Relaxed structures: MgZnRhO4

In MgZnRhO4, one Zn atom in 4 was replaced by B, Al or In. All runs used one cell of 28 atoms, in which the atoms and the lattice relaxed.

B substituting for Zn in MgZnRhO4 (Imma), 1 in 4, spin-polarized, relaxed in r2SCAN:
28
Lattice="-5.9668 0 0.1102 0 -5.833 0 -0.1582 0 8.4483" pbc="T T T"
Rh -5.914 -5.828 0.133
Rh -5.914 -2.928 0.133
O -4.536 -1.462 0.16
O -4.345 -4.378 0.351
B -3.528 -4.378 1.526
O -0.109 -2.805 1.984
Mg -1.6 -1.462 2.031
O -0.109 -0.118 1.984
O -3.201 -5.617 2.106
O -3.201 -3.14 2.106
Mg -4.581 -1.462 2.206
Zn -0.126 -4.378 3.06
O -1.742 -1.462 4.077
Rh -3.082 -5.751 4.234
Rh -3.082 -3.006 4.234
O -4.415 -1.462 4.207
O -1.619 -4.378 4.315
O -4.531 -4.378 4.406
Zn -0.116 -1.462 5.344
O -3.005 -5.734 6.222
O -3.005 -3.023 6.222
Mg -1.511 -4.378 6.351
Mg -4.467 -4.378 6.483
O -5.944 -5.741 6.607
O -5.944 -3.015 6.607
Zn -3.146 -1.462 7.304
O -1.393 -4.378 8.404
O -1.485 -1.462 8.438

B substituting for Zn in MgZnRhO4 (Imma), 1 in 4, spin-polarized, relaxed in PBEsol (doubtful):
28
Lattice="-5.9289 0 0.1169 0 -5.9028 0 -0.1682 0 8.3667" pbc="T T T"
Rh -5.881 -5.896 0.136
Rh -5.881 -2.966 0.136
O -4.521 -1.479 0.144
O -4.356 -4.431 0.379
B -3.515 -4.431 1.541
O -0.102 -2.834 1.989
Mg -1.577 -1.479 2.02
O -0.102 -0.125 1.989
O -3.177 -5.682 2.101
O -3.177 -3.179 2.101
Mg -4.561 -1.479 2.188
Zn -0.141 -4.431 3.023
O -1.747 -1.479 4.074
Rh -3.062 -5.856 4.197
O -1.666 -4.431 4.244
Rh -3.062 -3.006 4.197
O -4.373 -1.479 4.196
O -4.446 -4.431 4.321
Zn -6.021 -1.479 5.428
O -2.999 -5.809 6.166
O -2.999 -3.053 6.166
Mg -1.505 -4.431 6.282
Mg -4.457 -4.431 6.404
O -5.927 -5.801 6.522
O -5.927 -3.06 6.522
Zn -3.147 -1.479 7.229
O -1.384 -4.431 8.348
O -1.465 -1.479 8.339

B substituting for Zn in MgZnRhO4 (Imma), 1 in 4, spin-polarized, relaxed in HSE06:
28
Lattice="-5.9737 0 0.1182 0 -5.8354 0 -0.1698 0 8.4458" pbc="T T T"
Rh -5.908 -5.834 0.144
Rh -5.908 -2.926 0.144
O -4.563 -1.462 0.172
O -4.39 -4.38 0.38
B -3.562 -4.38 1.549
O -0.112 -2.808 1.962
Mg -1.593 -1.462 2.037
O -0.112 -0.117 1.962
O -3.226 -5.612 2.12
O -3.226 -3.148 2.12
Mg -4.592 -1.462 2.226
Zn -0.138 -4.38 3.058
O -1.77 -1.462 4.075
Rh -3.092 -5.747 4.234
Rh -3.092 -3.014 4.234
O -4.409 -1.462 4.212
O -1.644 -4.38 4.312
O -4.529 -4.38 4.4
Zn -0.118 -1.462 5.344
O -3.017 -5.731 6.211
O -3.017 -3.029 6.211
Mg -1.523 -4.38 6.35
Mg -4.482 -4.38 6.46
O -5.952 -5.743 6.637
O -5.952 -3.017 6.637
Zn -3.138 -1.462 7.29
O -1.364 -4.38 8.397
O -1.469 -1.462 8.435

Al substituting for Zn in MgZnRhO4 (Imma), 1 in 4, spin-polarized, relaxed in r2SCAN:
28
Lattice="-5.8663 0 0 0 -6.0259 0 0 0 8.3631" pbc="T T T"
Rh 0 -3.003 0.027
O -4.536 -1.506 0.014
O -1.33 -1.506 0.014
Rh 0 -0.01 0.027
O -4.425 -4.519 0.069
O -1.441 -4.519 0.069
Al -2.933 -4.519 1.15
O 0 -2.895 2
O 0 -0.118 2
O -2.933 -3 2.095
Mg -4.392 -1.506 2.086
Mg -1.475 -1.506 2.086
O -2.933 -0.013 2.095
Zn 0 -4.519 3.03
O -4.26 -1.506 4.142
O -1.606 -1.506 4.142
Rh -2.933 -6.018 4.169
O -4.269 -4.519 4.205
O -1.598 -4.519 4.205
Rh -2.933 -3.021 4.169
Zn 0 -1.506 5.351
O -2.933 -5.914 6.143
O -2.933 -3.124 6.143
Mg -4.396 -4.519 6.288
Mg -1.47 -4.519 6.288
O 0 -5.913 6.415
O 0 -3.126 6.415
Zn -2.933 -1.506 7.156

Al substituting for Zn in MgZnRhO4 (Imma), 1 in 4, spin-polarized, relaxed in PBEsol (doubtful):
28
Lattice="-5.8516 0 0 0 -6.0198 0 0 0 8.3496" pbc="T T T"
Rh 0 -2.999 0.025
O -4.533 -1.505 0.002
O -1.319 -1.505 0.002
Rh 0 -0.011 0.025
O -4.428 -4.515 0.076
O -1.424 -4.515 0.076
Al -2.926 -4.515 1.159
O 0 -2.893 1.999
O 0 -0.117 1.999
O -2.926 -2.991 2.102
Mg -4.382 -1.505 2.084
Mg -1.469 -1.505 2.084
O -2.926 -0.019 2.102
Zn 0 -4.515 3.012
Rh -2.926 -6.013 4.162
O -4.251 -4.515 4.186
O -1.601 -4.515 4.186
Rh -2.926 -3.017 4.162
O -4.238 -1.505 4.15
O -1.613 -1.505 4.15
Zn 0 -1.505 5.356
O -2.926 -5.907 6.13
O -2.926 -3.122 6.13
Mg -4.387 -4.515 6.277
Mg -1.464 -4.515 6.277
O 0 -5.905 6.4
O 0 -3.125 6.4
Zn -2.926 -1.505 7.132

Al substituting for Zn in MgZnRhO4 (Imma), 1 in 4, spin-polarized, relaxed in HSE06:
28
Lattice="-5.8597 0 0 0 -6.0121 0 0 0 8.3813" pbc="T T T"
Rh 0 -2.998 0.034
O -4.549 -1.503 0.028
O -1.311 -1.503 0.028
Rh 0 -0.008 0.034
O -4.439 -4.509 0.075
O -1.421 -4.509 0.075
Al -2.93 -4.509 1.16
O 0 -2.898 1.957
O 0 -0.108 1.957
O -2.93 -2.996 2.099
Mg -4.377 -1.503 2.102
Mg -1.483 -1.503 2.102
O -2.93 -0.011 2.099
Zn 0 -4.509 3.059
O -4.258 -1.503 4.137
O -1.601 -1.503 4.137
Rh -2.93 -6.005 4.172
O -4.265 -4.509 4.224
O -1.595 -4.509 4.224
Rh -2.93 -3.013 4.172
Zn 0 -1.503 5.345
O -2.93 -5.903 6.144
O -2.93 -3.116 6.144
Mg -4.38 -4.509 6.282
Mg -1.48 -4.509 6.282
O 0 -5.912 6.485
O 0 -3.107 6.485
Zn -2.93 -1.503 7.157

In substituting for Zn in MgZnRhO4 (Imma), 1 in 4, spin-polarized, relaxed in r2SCAN:
28
Lattice="-5.9394 0 0 0 -6.1185 0 0 0 8.4422" pbc="T T T"
O -4.601 -1.53 0.011
O -1.338 -1.53 0.011
In -2.97 -4.589 1.189
O 0 -2.959 1.986
O 0 -0.101 1.986
Mg -4.489 -1.53 2.14
Mg -1.451 -1.53 2.14
O -2.97 -2.873 2.251
O -2.97 -0.186 2.251
Zn 0 -4.589 3.052
O -4.299 -4.589 4.221
O -1.64 -4.589 4.221
O -4.302 -1.53 4.247
O -1.638 -1.53 4.247
Rh -2.97 -3.049 4.261
Rh -2.97 -0.01 4.261
Zn 0 -1.53 5.422
O -2.97 -5.99 6.238
O -2.97 -3.188 6.238
Mg -4.466 -4.589 6.297
Mg -1.474 -4.589 6.297
O 0 -6.007 6.436
O 0 -3.171 6.436
Zn -2.97 -1.53 7.224
O -4.617 -4.589 8.366
O -1.322 -4.589 8.366
Rh 0 -3.039 8.417
Rh 0 -0.021 8.417

In substituting for Zn in MgZnRhO4 (Imma), 1 in 4, spin-polarized, relaxed in PBEsol (doubtful):
28
Lattice="-5.9237 0 0 0 -6.1153 0 0 0 8.4219" pbc="T T T"
In -2.962 -4.586 1.197
O 0 -2.957 1.984
O 0 -0.101 1.984
Mg -4.48 -1.529 2.136
Mg -1.444 -1.529 2.136
O -2.962 -2.867 2.25
O -2.962 -0.191 2.25
Zn 0 -4.586 3.029
O -4.275 -4.586 4.196
O -1.649 -4.586 4.196
Rh -2.962 -3.046 4.253
O -4.277 -1.529 4.255
O -1.646 -1.529 4.255
Rh -2.962 -0.012 4.253
Zn 0 -1.529 5.427
O -2.962 -5.985 6.226
O -2.962 -3.188 6.226
Mg -4.454 -4.586 6.279
Mg -1.47 -4.586 6.279
O 0 -6 6.417
O 0 -3.173 6.417
Zn -2.962 -1.529 7.195
O -4.618 -4.586 8.355
O -1.306 -4.586 8.355
Rh 0 -3.036 8.395
O -4.603 -1.529 8.417
O -1.321 -1.529 8.417
Rh 0 -0.021 8.395

In substituting for Zn in MgZnRhO4 (Imma), 1 in 4, spin-polarized, relaxed in HSE06:
28
Lattice="-5.943 0 0 0 -6.0969 0 0 0 8.4535" pbc="T T T"
O -4.622 -1.524 0.022
O -1.321 -1.524 0.022
In -2.971 -4.573 1.189
O 0 -2.958 1.939
O 0 -0.09 1.939
O -2.971 -2.871 2.247
Mg -4.478 -1.524 2.151
Mg -1.465 -1.524 2.151
O -2.971 -0.177 2.247
Zn 0 -4.573 3.087
O -4.306 -4.573 4.24
O -1.637 -4.573 4.24
O -4.305 -1.524 4.236
O -1.638 -1.524 4.236
Rh -2.971 -3.036 4.257
Rh -2.971 -0.012 4.257
Zn 0 -1.524 5.401
O -2.971 -5.968 6.236
O -2.971 -3.177 6.236
Mg -4.45 -4.573 6.297
Mg -1.493 -4.573 6.297
O 0 -6.004 6.507
O 0 -3.142 6.507
Zn -2.971 -1.524 7.214
O -4.63 -4.573 8.386
O -1.313 -4.573 8.386
Rh 0 -3.03 8.435
Rh 0 -0.019 8.435
